Relaxed structures: Ag8Cu

Films of Ag8Cu with (001) faces were cut to different thicknesses. Each has the bulk's composition, and bare surfaces. Indices refer to the conventional cell of the ordered crystal (P-1). On the cubic axes of the simpler crystal in which Cu and Ag aren't told apart, (001) is of the type {531}. The in-plane lattice was held at the bulk's, and all atoms relaxed.

Ag8Cu (P-1), relaxed in PBEsol:
{"group": "P-1", "cell": {"a": 4.907, "b": 4.924, "c": 6.314, "alpha": 82.9, "beta": 75.43, "gamma": 80.29}, "sites": [["Ag", "2i", 0.1106, 0.2207, 0.563], ["Ag", "2i", 0.2168, 0.444, 0.1093], ["Ag", "2i", 0.3323, 0.6727, 0.6696], ["Ag", "2i", 0.4418, 0.8898, 0.217], ["Cu", "1a", 0, 0, 0]]}

The (001) surface of Ag8Cu (P-1), 6.1 Å film, relaxed in r2SCAN:
9
Lattice="4.9811 0.009 0 -0.8279 4.8955 0 0 0 18.3212" pbc="T T F"
Ag 0.794 3.478 6.633
Ag 3.326 2.271 7.194
Ag 0.822 0.971 7.806
Ag 2.518 4.646 8.44
Cu -0.038 3.398 9.161
Ag 2.387 2.159 9.881
Ag -0.07 0.929 10.515
Ag 1.58 4.534 11.127
Ag 4.111 3.327 11.688

The (001) surface of Ag8Cu (P-1), 6.1 Å film, relaxed in PBEsol:
9
Lattice="4.9259 -0.0014 0 -0.8288 4.8354 0 0 0 18.3212" pbc="T T F"
Ag 0.776 3.446 6.644
Ag 3.277 2.245 7.208
Ag 0.802 0.968 7.817
Ag 2.47 4.587 8.452
Cu -0.045 3.355 9.161
Ag 2.367 2.122 9.869
Ag -0.063 0.907 10.504
Ag 1.559 4.464 11.113
Ag 4.061 3.263 11.677

The (001) surface of Ag8Cu (P-1), 12.2 Å film, relaxed in r2SCAN:
18
Lattice="4.9811 0.009 0 -0.8279 4.8955 0 0 0 24.41" pbc="T T F"
Ag 0.803 3.488 6.619
Ag 3.34 2.283 7.15
Ag 0.823 0.979 7.77
Ag 2.519 4.654 8.427
Cu -0.044 3.423 9.15
Ag 2.431 2.185 9.82
Ag -0.046 0.916 10.463
Ag 1.586 4.536 11.152
Ag 4.105 3.298 11.803
Ag 1.59 2.01 12.607
Ag 4.109 0.772 13.258
Ag 0.76 4.383 13.947
Ag 3.265 3.122 14.59
Cu 0.758 1.875 15.26
Ag 3.177 0.653 15.983
Ag -0.109 4.319 16.64
Ag 2.355 3.025 17.26
Ag -0.089 1.811 17.791

The (001) surface of Ag8Cu (P-1), 12.2 Å film, relaxed in PBEsol:
18
Lattice="4.9259 -0.0014 0 -0.8288 4.8354 0 0 0 24.41" pbc="T T F"
Ag 0.782 3.453 6.664
Ag 3.288 2.255 7.199
Ag 0.802 0.975 7.818
Ag 2.468 4.597 8.471
Cu -0.052 3.38 9.18
Ag 2.402 2.152 9.844
Ag -0.048 0.902 10.485
Ag 1.56 4.475 11.166
Ag 4.052 3.246 11.815
Ag 1.57 1.983 12.595
Ag 4.061 0.754 13.244
Ag 0.743 4.329 13.925
Ag 3.219 3.077 14.566
Cu 0.748 1.85 15.23
Ag 3.153 0.632 15.939
Ag -0.106 4.255 16.592
Ag 2.333 2.974 17.211
Ag -0.087 1.777 17.746

The (001) surface of Ag8Cu (P-1), 18.3 Å film, relaxed in r2SCAN:
27
Lattice="4.9811 0.009 0 -0.8279 4.8955 0 0 0 30.4989" pbc="T T F"
Ag 0.755 3.506 6.601
Ag 3.295 2.297 7.116
Ag 0.78 0.997 7.749
Ag 2.481 4.671 8.405
Cu -0.084 3.434 9.13
Ag 2.405 2.198 9.787
Ag -0.07 0.926 10.439
Ag 1.564 4.543 11.126
Ag 4.091 3.304 11.775
Ag 1.588 2.019 12.573
Ag 4.11 0.777 13.228
Ag 0.76 4.392 13.917
Ag 3.257 3.13 14.566
Cu 0.752 1.901 15.249
Ag 3.228 0.68 15.933
Ag -0.084 4.305 16.581
Ag 2.375 3.033 17.271
Ag -0.084 1.782 17.926
Ag 2.394 0.506 18.724
Ag 4.093 4.162 19.373
Ag 1.574 2.875 20.06
Ag 4.08 1.612 20.712
Cu 1.588 0.367 21.369
Ag 3.177 4.034 22.094
Ag 0.723 2.804 22.749
Ag 3.19 1.513 23.383
Ag 0.749 0.295 23.897

The (001) surface of Ag8Cu (P-1), 18.3 Å film, relaxed in PBEsol:
27
Lattice="4.9259 -0.0014 0 -0.8288 4.8354 0 0 0 30.4989" pbc="T T F"
Ag 0.715 3.465 6.677
Ag 3.224 2.26 7.191
Ag 0.741 0.986 7.825
Ag 2.414 4.607 8.476
Cu -0.108 3.389 9.19
Ag 2.359 2.162 9.84
Ag -0.087 0.91 10.492
Ag 1.525 4.482 11.171
Ag 4.024 3.251 11.818
Ag 1.555 1.993 12.594
Ag 4.051 0.759 13.246
Ag 0.736 4.338 13.928
Ag 3.207 3.087 14.574
Cu 0.74 1.875 15.249
Ag 3.199 0.662 15.925
Ag -0.085 4.247 16.571
Ag 2.355 2.99 17.253
Ag -0.076 1.757 17.905
Ag 2.381 0.498 18.681
Ag 4.051 4.102 19.328
Ag 1.567 2.84 20.007
Ag 4.046 1.587 20.659
Cu 1.587 0.362 21.309
Ag 3.163 3.977 22.023
Ag 0.738 2.764 22.674
Ag 3.182 1.488 23.308
Ag 0.764 0.286 23.822
